Relaxed structures: MgTe

Films of MgTe with (11-20) faces were cut to different thicknesses. Each has the bulk's composition, and bare surfaces. The in-plane lattice was held at the bulk's, and all atoms relaxed.

The (11-20) surface of MgTe (P63mc), 6.9 Å film, relaxed in r2SCAN (VASP):
12
Lattice="7.4494 0 0 0 7.9212 0 0 0 17.6073" pbc="T T F"
Te 6.49 1.479 6.364
Te 2.765 6.442 6.364
Mg 3.895 0.921 6.943
Mg 0.17 7 6.943
Te 2.69 2.601 8.804
Mg 7.268 2.597 8.804
Mg 3.543 5.325 8.804
Te 6.415 5.32 8.804
Mg 3.895 0.921 10.664
Mg 0.17 7 10.664
Te 6.49 1.479 11.243
Te 2.765 6.442 11.243

The (11-20) surface of MgTe (P63mc), 9.2 Å film, relaxed in r2SCAN (VASP):
16
Lattice="7.4494 0 0 0 7.9212 0 0 0 19.911" pbc="T T F"
Te 6.5 1.442 6.335
Te 2.776 6.479 6.335
Mg 3.956 0.881 7.1
Mg 0.231 7.04 7.1
Mg 7.323 2.637 8.677
Mg 3.598 5.284 8.677
Te 2.707 2.612 8.87
Te 6.432 5.309 8.87
Te 6.432 1.349 11.041
Te 2.707 6.572 11.041
Mg 3.598 1.323 11.234
Mg 7.323 6.598 11.234
Mg 0.231 3.079 12.811
Mg 3.956 4.842 12.811
Te 2.776 2.518 13.576
Te 6.5 5.403 13.576

The (11-20) surface of MgTe (P63mc), 11.5 Å film, relaxed in r2SCAN (VASP):
20
Lattice="7.4494 0 0 0 7.9212 0 0 0 22.2147" pbc="T T F"
Te 6.534 1.459 6.37
Te 2.809 6.463 6.37
Mg 3.977 0.886 7.067
Mg 0.253 7.036 7.067
Mg 7.337 2.624 8.744
Mg 3.613 5.297 8.744
Te 2.719 2.626 8.812
Te 6.443 5.295 8.812
Mg 3.63 1.324 11.107
Te 6.451 1.342 11.107
Te 2.726 6.58 11.107
Mg 7.355 6.598 11.107
Te 2.719 2.626 13.402
Te 6.443 5.295 13.402
Mg 7.337 2.624 13.471
Mg 3.613 5.297 13.471
Mg 3.977 0.886 15.148
Mg 0.253 7.036 15.148
Te 6.534 1.459 15.845
Te 2.809 6.463 15.845

The (11-20) surface of MgTe (P63mc), 13.8 Å film, relaxed in r2SCAN (VASP):
24
Lattice="7.4494 0 0 0 7.9212 0 0 0 24.5184" pbc="T T F"
Te 6.545 1.45 6.364
Te 2.82 6.471 6.364
Mg 3.994 0.884 7.096
Mg 0.269 7.037 7.096
Mg 7.358 2.635 8.72
Mg 3.634 5.286 8.72
Te 2.737 2.621 8.851
Te 6.461 5.3 8.851
Te 6.453 1.328 11.062
Te 2.728 6.594 11.062
Mg 3.642 1.325 11.169
Mg 7.367 6.596 11.169
Mg 7.367 2.635 13.35
Mg 3.642 5.286 13.35
Te 2.728 2.633 13.456
Te 6.453 5.288 13.456
Te 6.461 1.339 15.667
Te 2.737 6.582 15.667
Mg 3.634 1.326 15.798
Mg 7.358 6.596 15.798
Mg 0.269 3.077 17.423
Mg 3.994 4.845 17.423
Te 2.82 2.511 18.155
Te 6.545 5.411 18.155

The (11-20) surface of MgTe (P63mc), 13.8 Å film, relaxed in PBE (VASP):
24
Lattice="7.4987 0 0 0 7.9793 0 0 0 24.5184" pbc="T T F"
Te 6.59 1.461 6.314
Te 2.84 6.518 6.314
Mg 4.034 0.873 7.088
Mg 0.284 7.106 7.088
Mg 7.402 2.649 8.691
Mg 3.653 5.33 8.691
Te 2.754 2.642 8.828
Te 6.503 5.337 8.828
Te 6.492 1.334 11.05
Te 2.743 6.645 11.05
Mg 3.661 1.338 11.163
Mg 7.41 6.641 11.163
Mg 7.41 2.651 13.356
Mg 3.661 5.328 13.356
Te 2.743 2.655 13.468
Te 6.492 5.324 13.468
Te 6.503 1.347 15.69
Te 2.754 6.632 15.69
Mg 3.653 1.34 15.827
Mg 7.402 6.639 15.827
Mg 0.284 3.116 17.43
Mg 4.034 4.863 17.43
Te 2.84 2.528 18.204
Te 6.59 5.451 18.204
